Relaxed structures: Al5P2Sb3

One point defect at a time was put into Al5P2Sb3: P vacancy (site 1 of 2); P vacancy (site 2 of 2); Sb vacancy (site 1 of 3). The perfect cell has 70 atoms. Its lattice was held, and the atoms relaxed.

Al5P2Sb3 (R3m), relaxed in r2SCAN+D3(BJ)-ATM:
{"group": "R3m", "cell": {"a": 4.151, "c": 51.042}, "sites": [["Al", "3a", 0, 0, 0.1977], ["Al", "3a", 0, 0, 0.4002], ["Al", "3a", 0, 0, 0.6026], ["Al", "3a", 0, 0, 0.8049], ["Al", "3a", 0, 0, 0.9954], ["P", "3a", 0, 0, 0.649], ["P", "3a", 0, 0, 0.8513], ["Sb", "3a", 0, 0, 0.0473], ["Sb", "3a", 0, 0, 0.2496], ["Sb", "3a", 0, 0, 0.4519]]}

A neutral P vacancy (site 1 of 2) in Al5P2Sb3 (R3m), 70-atom cell, relaxed in r2SCAN:
{"group": "R3", "cell": {"a": 11.026, "c": 51.228}, "sites": [["Al", "3a", 0, 0, 0.1374], ["Al", "3a", 0, 0, 0.3399], ["Al", "3a", 0, 0, 0.5425], ["Al", "3a", 0, 0, 0.7788], ["Al", "3a", 0, 0, 0.9474], ["Al", "9b", 0.0441, 0.2382, 0.2089], ["Al", "9b", 0.0479, 0.2383, 0.6145], ["Al", "9b", 0.0487, 0.2387, 0.0069], ["Al", "9b", 0.0498, 0.2447, 0.8009], ["Al", "9b", 0.0551, 0.2432, 0.4117], ["Al", "9b", 0.14, 0.7119, 0.9478], ["Al", "9b", 0.1417, 0.7109, 0.1373], ["Al", "9b", 0.1428, 0.7194, 0.7451], ["Al", "9b", 0.1445, 0.7138, 0.5417], ["Al", "9b", 0.1465, 0.7134, 0.3422], ["P", "3a", 0, 0, 0.9937], ["P", "9b", 0.0423, 0.2321, 0.4578], ["P", "9b", 0.0477, 0.2382, 0.6609], ["P", "9b", 0.1394, 0.7112, 0.9943], ["P", "9b", 0.1432, 0.7089, 0.7912], ["Sb", "3a", 0, 0, 0.1897], ["Sb", "3a", 0, 0, 0.3916], ["Sb", "3a", 0, 0, 0.5945], ["Sb", "9b", 0.0453, 0.2373, 0.2611], ["Sb", "9b", 0.0473, 0.2365, 0.8541], ["Sb", "9b", 0.0528, 0.2418, 0.0588], ["Sb", "9b", 0.1429, 0.7151, 0.1896], ["Sb", "9b", 0.1433, 0.7148, 0.5938], ["Sb", "9b", 0.1664, 0.7063, 0.3954]]}

A neutral P vacancy (site 1 of 2) in Al5P2Sb3 (R3m), 70-atom cell, relaxed in PBEsol:
{"group": "R3", "cell": {"a": 10.994, "c": 51.074}, "sites": [["Al", "3a", 0, 0, 0.0289], ["Al", "3a", 0, 0, 0.2316], ["Al", "3a", 0, 0, 0.4342], ["Al", "3a", 0, 0, 0.6238], ["Al", "3a", 0, 0, 0.7939], ["Al", "9b", 0.044, 0.8083, 0.101], ["Al", "9b", 0.0448, 0.8061, 0.2901], ["Al", "9b", 0.0467, 0.8133, 0.8956], ["Al", "9b", 0.0469, 0.8115, 0.6964], ["Al", "9b", 0.0531, 0.8089, 0.493], ["Al", "9b", 0.1381, 0.4285, 0.0292], ["Al", "9b", 0.1402, 0.4239, 0.4379], ["Al", "9b", 0.1429, 0.4284, 0.6234], ["Al", "9b", 0.1432, 0.4278, 0.2311], ["Al", "9b", 0.1465, 0.4223, 0.8263], ["P", "3a", 0, 0, 0.5774], ["P", "9b", 0.042, 0.8094, 0.4468], ["P", "9b", 0.0441, 0.8056, 0.2435], ["P", "9b", 0.1429, 0.4285, 0.5769], ["P", "9b", 0.1433, 0.4342, 0.7801], ["Sb", "3a", 0, 0, 0.1798], ["Sb", "3a", 0, 0, 0.3819], ["Sb", "3a", 0, 0, 0.977], ["Sb", "9b", 0.0378, 0.8367, 0.8424], ["Sb", "9b", 0.0482, 0.8101, 0.6443], ["Sb", "9b", 0.0489, 0.8095, 0.0486], ["Sb", "9b", 0.141, 0.4296, 0.977], ["Sb", "9b", 0.1438, 0.4239, 0.1792], ["Sb", "9b", 0.1444, 0.4307, 0.3846]]}

A neutral P vacancy (site 1 of 2) in Al5P2Sb3 (R3m), 70-atom cell, relaxed in r2SCAN+D3(BJ)-ATM:
{"group": "R3", "cell": {"a": 10.983, "c": 51.042}, "sites": [["Al", "3a", 0, 0, 0.2065], ["Al", "3a", 0, 0, 0.376], ["Al", "3a", 0, 0, 0.566], ["Al", "3a", 0, 0, 0.7684], ["Al", "3a", 0, 0, 0.9711], ["Al", "9b", 0.0437, 0.2383, 0.6375], ["Al", "9b", 0.0479, 0.2383, 0.0431], ["Al", "9b", 0.0488, 0.2388, 0.4355], ["Al", "9b", 0.0495, 0.2435, 0.2293], ["Al", "9b", 0.0553, 0.2431, 0.8403], ["Al", "9b", 0.1398, 0.7117, 0.3764], ["Al", "9b", 0.1418, 0.711, 0.5659], ["Al", "9b", 0.1428, 0.7193, 0.1737], ["Al", "9b", 0.1444, 0.7137, 0.9703], ["Al", "9b", 0.1466, 0.7134, 0.7709], ["P", "3a", 0, 0, 0.4224], ["P", "9b", 0.0426, 0.2323, 0.8865], ["P", "9b", 0.0477, 0.2382, 0.0896], ["P", "9b", 0.1392, 0.7109, 0.423], ["P", "9b", 0.1431, 0.7091, 0.2198], ["Sb", "3a", 0, 0, 0.0231], ["Sb", "3a", 0, 0, 0.6183], ["Sb", "3a", 0, 0, 0.8202], ["Sb", "9b", 0.045, 0.2373, 0.6896], ["Sb", "9b", 0.0471, 0.2361, 0.2825], ["Sb", "9b", 0.0529, 0.242, 0.4873], ["Sb", "9b", 0.143, 0.7153, 0.6182], ["Sb", "9b", 0.1433, 0.7148, 0.0224], ["Sb", "9b", 0.1667, 0.7061, 0.8241]]}

A neutral P vacancy (site 2 of 2) in Al5P2Sb3 (R3m), 70-atom cell, relaxed in r2SCAN:
{"group": "R3", "cell": {"a": 11.026, "c": 51.228}, "sites": [["Al", "3a", 0, 0, 0.1968], ["Al", "3a", 0, 0, 0.3992], ["Al", "3a", 0, 0, 0.6021], ["Al", "3a", 0, 0, 0.8412], ["Al", "3a", 0, 0, 0.9948], ["Al", "9b", 0.0448, 0.2381, 0.2687], ["Al", "9b", 0.0479, 0.2381, 0.6617], ["Al", "9b", 0.0483, 0.2393, 0.0662], ["Al", "9b", 0.0503, 0.2465, 0.8607], ["Al", "9b", 0.0553, 0.2435, 0.4711], ["Al", "9b", 0.1404, 0.7125, 0.9951], ["Al", "9b", 0.1415, 0.7105, 0.1967], ["Al", "9b", 0.1432, 0.7196, 0.8045], ["Al", "9b", 0.1443, 0.7141, 0.6015], ["Al", "9b", 0.1466, 0.7129, 0.4023], ["P", "3a", 0, 0, 0.6485], ["P", "9b", 0.0417, 0.2318, 0.5172], ["P", "9b", 0.0458, 0.2378, 0.3153], ["P", "9b", 0.1434, 0.7087, 0.8505], ["P", "9b", 0.1435, 0.7147, 0.6481], ["Sb", "3a", 0, 0, 0.0468], ["Sb", "3a", 0, 0, 0.249], ["Sb", "3a", 0, 0, 0.4508], ["Sb", "9b", 0.0469, 0.2362, 0.7139], ["Sb", "9b", 0.0475, 0.2371, 0.9138], ["Sb", "9b", 0.0531, 0.2422, 0.1179], ["Sb", "9b", 0.1371, 0.7094, 0.0475], ["Sb", "9b", 0.1429, 0.7151, 0.2489], ["Sb", "9b", 0.1675, 0.7056, 0.4549]]}

A neutral P vacancy (site 2 of 2) in Al5P2Sb3 (R3m), 70-atom cell, relaxed in PBEsol:
{"group": "R3", "cell": {"a": 10.994, "c": 51.074}, "sites": [["Al", "3a", 0, 0, 0.0052], ["Al", "3a", 0, 0, 0.1623], ["Al", "3a", 0, 0, 0.3979], ["Al", "3a", 0, 0, 0.6009], ["Al", "3a", 0, 0, 0.8031], ["Al", "9b", 0.0439, 0.8082, 0.47], ["Al", "9b", 0.0452, 0.8065, 0.6716], ["Al", "9b", 0.0458, 0.8139, 0.2638], ["Al", "9b", 0.0473, 0.8113, 0.0652], ["Al", "9b", 0.053, 0.8098, 0.8621], ["Al", "9b", 0.1387, 0.4285, 0.398], ["Al", "9b", 0.1395, 0.423, 0.8067], ["Al", "9b", 0.1419, 0.4269, 0.6004], ["Al", "9b", 0.1432, 0.4286, 0.005], ["Al", "9b", 0.1466, 0.4228, 0.1955], ["P", "3a", 0, 0, 0.3514], ["P", "9b", 0.042, 0.8097, 0.8159], ["P", "9b", 0.0482, 0.8103, 0.0185], ["P", "9b", 0.1408, 0.429, 0.3512], ["P", "9b", 0.1433, 0.4344, 0.1493], ["Sb", "3a", 0, 0, 0.5493], ["Sb", "3a", 0, 0, 0.7509], ["Sb", "3a", 0, 0, 0.9532], ["Sb", "9b", 0.0373, 0.8369, 0.211], ["Sb", "9b", 0.0415, 0.8023, 0.6191], ["Sb", "9b", 0.0489, 0.8095, 0.4177], ["Sb", "9b", 0.1436, 0.4235, 0.5486], ["Sb", "9b", 0.1444, 0.4311, 0.9527], ["Sb", "9b", 0.1445, 0.4305, 0.7534]]}

A neutral P vacancy (site 2 of 2) in Al5P2Sb3 (R3m), 70-atom cell, relaxed in r2SCAN+D3(BJ)-ATM:
{"group": "R3", "cell": {"a": 10.983, "c": 51.042}, "sites": [["Al", "3a", 0, 0, 0.1969], ["Al", "3a", 0, 0, 0.3991], ["Al", "3a", 0, 0, 0.6022], ["Al", "3a", 0, 0, 0.8387], ["Al", "3a", 0, 0, 0.9948], ["Al", "9b", 0.0443, 0.2382, 0.2687], ["Al", "9b", 0.048, 0.2381, 0.6617], ["Al", "9b", 0.0485, 0.2395, 0.0662], ["Al", "9b", 0.0499, 0.2447, 0.8604], ["Al", "9b", 0.0552, 0.2431, 0.4711], ["Al", "9b", 0.1402, 0.7122, 0.9951], ["Al", "9b", 0.1415, 0.7107, 0.1967], ["Al", "9b", 0.1434, 0.7194, 0.8045], ["Al", "9b", 0.1443, 0.714, 0.6015], ["Al", "9b", 0.147, 0.7127, 0.4025], ["P", "3a", 0, 0, 0.6486], ["P", "9b", 0.0421, 0.2321, 0.5173], ["P", "9b", 0.0454, 0.2377, 0.3153], ["P", "9b", 0.1433, 0.7089, 0.8506], ["P", "9b", 0.1435, 0.7148, 0.6481], ["Sb", "3a", 0, 0, 0.0468], ["Sb", "3a", 0, 0, 0.2491], ["Sb", "3a", 0, 0, 0.4507], ["Sb", "9b", 0.0469, 0.2361, 0.714], ["Sb", "9b", 0.0474, 0.2365, 0.9136], ["Sb", "9b", 0.0531, 0.2423, 0.1179], ["Sb", "9b", 0.1365, 0.7088, 0.0476], ["Sb", "9b", 0.143, 0.7153, 0.249], ["Sb", "9b", 0.1673, 0.7055, 0.4553]]}

A neutral Sb vacancy (site 1 of 3) in Al5P2Sb3 (R3m), 70-atom cell, spin-polarized, relaxed in r2SCAN:
{"group": "R3", "cell": {"a": 11.026, "c": 51.228}, "sites": [["Al", "3a", 0, 0, 0.1146], ["Al", "3a", 0, 0, 0.3162], ["Al", "3a", 0, 0, 0.5203], ["Al", "3a", 0, 0, 0.7092], ["Al", "3a", 0, 0, 0.9025], ["Al", "9b", 0.0341, 0.1813, 0.9835], ["Al", "9b", 0.0455, 0.2385, 0.3753], ["Al", "9b", 0.0457, 0.238, 0.5798], ["Al", "9b", 0.0466, 0.238, 0.781], ["Al", "9b", 0.0487, 0.2381, 0.1864], ["Al", "9b", 0.1423, 0.714, 0.5189], ["Al", "9b", 0.1429, 0.7132, 0.71], ["Al", "9b", 0.1431, 0.7126, 0.1143], ["Al", "9b", 0.1465, 0.7177, 0.9131], ["Al", "9b", 0.1479, 0.7267, 0.3163], ["P", "3a", 0, 0, 0.3626], ["P", "3a", 0, 0, 0.5667], ["P", "9b", 0.0457, 0.2322, 0.0296], ["P", "9b", 0.0504, 0.2386, 0.2328], ["P", "9b", 0.1428, 0.714, 0.5657], ["P", "9b", 0.1434, 0.716, 0.3629], ["Sb", "3a", 0, 0, 0.1666], ["Sb", "3a", 0, 0, 0.7615], ["Sb", "9b", 0.0459, 0.2374, 0.4277], ["Sb", "9b", 0.0474, 0.2392, 0.833], ["Sb", "9b", 0.0634, 0.2551, 0.6317], ["Sb", "9b", 0.1419, 0.7141, 0.762], ["Sb", "9b", 0.1445, 0.7145, 0.1664], ["Sb", "9b", 0.1459, 0.7329, 0.965]]}

A neutral Sb vacancy (site 1 of 3) in Al5P2Sb3 (R3m), 70-atom cell, spin-polarized, relaxed in PBEsol:
{"group": "R3", "cell": {"a": 10.994, "c": 51.074}, "sites": [["Al", "3a", 0, 0, 0.1482], ["Al", "3a", 0, 0, 0.3366], ["Al", "3a", 0, 0, 0.5409], ["Al", "3a", 0, 0, 0.7427], ["Al", "3a", 0, 0, 0.955], ["Al", "9b", 0.0454, 0.8097, 0.4095], ["Al", "9b", 0.0465, 0.8094, 0.814], ["Al", "9b", 0.0471, 0.8088, 0.0047], ["Al", "9b", 0.051, 0.8133, 0.6107], ["Al", "9b", 0.0618, 0.8149, 0.2076], ["Al", "9b", 0.1402, 0.428, 0.1488], ["Al", "9b", 0.141, 0.4287, 0.944], ["Al", "9b", 0.1419, 0.4288, 0.7428], ["Al", "9b", 0.1442, 0.4285, 0.3373], ["Al", "9b", 0.1776, 0.0329, 0.8736], ["P", "3a", 0, 0, 0.2901], ["P", "3a", 0, 0, 0.4945], ["P", "9b", 0.0475, 0.8088, 0.9579], ["P", "9b", 0.0493, 0.81, 0.161], ["P", "9b", 0.1453, 0.4281, 0.2908], ["P", "9b", 0.1469, 0.4347, 0.4943], ["Sb", "3a", 0, 0, 0.0958], ["Sb", "3a", 0, 0, 0.6907], ["Sb", "9b", 0.0475, 0.8084, 0.7619], ["Sb", "9b", 0.0477, 0.8113, 0.3574], ["Sb", "9b", 0.0688, 0.8138, 0.5587], ["Sb", "9b", 0.1413, 0.4293, 0.0964], ["Sb", "9b", 0.1414, 0.4275, 0.6907], ["Sb", "9b", 0.1415, 0.4098, 0.8921]]}

A neutral Sb vacancy (site 1 of 3) in Al5P2Sb3 (R3m), 70-atom cell, spin-polarized, relaxed in r2SCAN+D3(BJ)-ATM:
{"group": "R3", "cell": {"a": 10.983, "c": 51.042}, "sites": [["Al", "3a", 0, 0, 0.0456], ["Al", "3a", 0, 0, 0.2574], ["Al", "3a", 0, 0, 0.4591], ["Al", "3a", 0, 0, 0.6631], ["Al", "3a", 0, 0, 0.852], ["Al", "9b", 0.0336, 0.1795, 0.1263], ["Al", "9b", 0.0453, 0.2385, 0.5181], ["Al", "9b", 0.0458, 0.238, 0.7227], ["Al", "9b", 0.0466, 0.2379, 0.9238], ["Al", "9b", 0.0489, 0.2382, 0.3292], ["Al", "9b", 0.1424, 0.7139, 0.6618], ["Al", "9b", 0.1429, 0.7132, 0.8528], ["Al", "9b", 0.143, 0.7124, 0.2572], ["Al", "9b", 0.1464, 0.7176, 0.056], ["Al", "9b", 0.148, 0.7272, 0.4592], ["P", "3a", 0, 0, 0.5055], ["P", "3a", 0, 0, 0.7096], ["P", "9b", 0.0456, 0.232, 0.1724], ["P", "9b", 0.0504, 0.2386, 0.3757], ["P", "9b", 0.1427, 0.714, 0.7087], ["P", "9b", 0.1434, 0.716, 0.5057], ["Sb", "3a", 0, 0, 0.3094], ["Sb", "3a", 0, 0, 0.9043], ["Sb", "9b", 0.0457, 0.2374, 0.5705], ["Sb", "9b", 0.0473, 0.2392, 0.9759], ["Sb", "9b", 0.0638, 0.2556, 0.7745], ["Sb", "9b", 0.1419, 0.7141, 0.9048], ["Sb", "9b", 0.1443, 0.7143, 0.3093], ["Sb", "9b", 0.1463, 0.7338, 0.1079]]}
